Relaxed structures: Mn2Fe4CoNi5

A uniaxial stress strained Mn2Fe4CoNi5 along [010]. Positive strain is tensile. Indices refer to the conventional cell of the ordered crystal (Pmm2). The atoms and the rest of the lattice relaxed, so that the only stress is the imposed one.

Mn2Fe4CoNi5 (Pmm2), -1% uniaxial strain along [010], spin-polarized, relaxed in PBEsol:
{"group": "Pmm2", "cell": {"a": 2.458, "b": 3.481, "c": 14.777}, "sites": [["Co", "1d", 0.5, 0.5, 0.5866], ["Fe", "1a", 0, 0, 0.1665], ["Fe", "1a", 0, 0, 0.334], ["Fe", "1a", 0, 0, 0.5023], ["Fe", "1a", 0, 0, 0.8318], ["Mn", "1a", 0, 0, 0.6638], ["Mn", "1a", 0, 0, 0.9992], ["Ni", "1d", 0.5, 0.5, 0.0823], ["Ni", "1d", 0.5, 0.5, 0.2501], ["Ni", "1d", 0.5, 0.5, 0.418], ["Ni", "1d", 0.5, 0.5, 0.7493], ["Ni", "1d", 0.5, 0.5, 0.916]]}

Mn2Fe4CoNi5 (Pmm2), -0.5% uniaxial strain along [010], spin-polarized, relaxed in PBEsol:
{"group": "Pmm2", "cell": {"a": 2.453, "b": 3.499, "c": 14.752}, "sites": [["Co", "1d", 0.5, 0.5, 0.5866], ["Fe", "1a", 0, 0, 0.1665], ["Fe", "1a", 0, 0, 0.334], ["Fe", "1a", 0, 0, 0.5022], ["Fe", "1a", 0, 0, 0.8318], ["Mn", "1a", 0, 0, 0.6639], ["Mn", "1a", 0, 0, 0.9992], ["Ni", "1d", 0.5, 0.5, 0.0824], ["Ni", "1d", 0.5, 0.5, 0.2501], ["Ni", "1d", 0.5, 0.5, 0.418], ["Ni", "1d", 0.5, 0.5, 0.7493], ["Ni", "1d", 0.5, 0.5, 0.916]]}

Mn2Fe4CoNi5 (Pmm2), +0.5% uniaxial strain along [010], spin-polarized, relaxed in PBEsol:
{"group": "Pmm2", "cell": {"a": 2.444, "b": 3.534, "c": 14.701}, "sites": [["Co", "1d", 0.5, 0.5, 0.5866], ["Fe", "1a", 0, 0, 0.1665], ["Fe", "1a", 0, 0, 0.334], ["Fe", "1a", 0, 0, 0.5021], ["Fe", "1a", 0, 0, 0.8318], ["Mn", "1a", 0, 0, 0.6639], ["Mn", "1a", 0, 0, 0.9992], ["Ni", "1d", 0.5, 0.5, 0.0824], ["Ni", "1d", 0.5, 0.5, 0.2501], ["Ni", "1d", 0.5, 0.5, 0.418], ["Ni", "1d", 0.5, 0.5, 0.7494], ["Ni", "1d", 0.5, 0.5, 0.916]]}

Mn2Fe4CoNi5 (Pmm2), +1% uniaxial strain along [010], spin-polarized, relaxed in PBEsol:
{"group": "Pmm2", "cell": {"a": 2.44, "b": 3.551, "c": 14.676}, "sites": [["Co", "1d", 0.5, 0.5, 0.5866], ["Fe", "1a", 0, 0, 0.1666], ["Fe", "1a", 0, 0, 0.334], ["Fe", "1a", 0, 0, 0.5021], ["Fe", "1a", 0, 0, 0.8317], ["Mn", "1a", 0, 0, 0.6638], ["Mn", "1a", 0, 0, 0.9993], ["Ni", "1d", 0.5, 0.5, 0.0824], ["Ni", "1d", 0.5, 0.5, 0.2502], ["Ni", "1d", 0.5, 0.5, 0.4181], ["Ni", "1d", 0.5, 0.5, 0.7493], ["Ni", "1d", 0.5, 0.5, 0.916]]}

Mn2Fe4CoNi5 (Pmm2), +1% uniaxial strain along [010], other dimensions held, spin-polarized, relaxed in PBEsol:
{"group": "Pmm2", "cell": {"a": 2.449, "b": 3.551, "c": 14.726}, "sites": [["Co", "1d", 0.5, 0.5, 0.5866], ["Fe", "1a", 0, 0, 0.1665], ["Fe", "1a", 0, 0, 0.334], ["Fe", "1a", 0, 0, 0.5021], ["Fe", "1a", 0, 0, 0.8318], ["Mn", "1a", 0, 0, 0.6638], ["Mn", "1a", 0, 0, 0.9993], ["Ni", "1d", 0.5, 0.5, 0.0824], ["Ni", "1d", 0.5, 0.5, 0.2501], ["Ni", "1d", 0.5, 0.5, 0.418], ["Ni", "1d", 0.5, 0.5, 0.7493], ["Ni", "1d", 0.5, 0.5, 0.916]]}
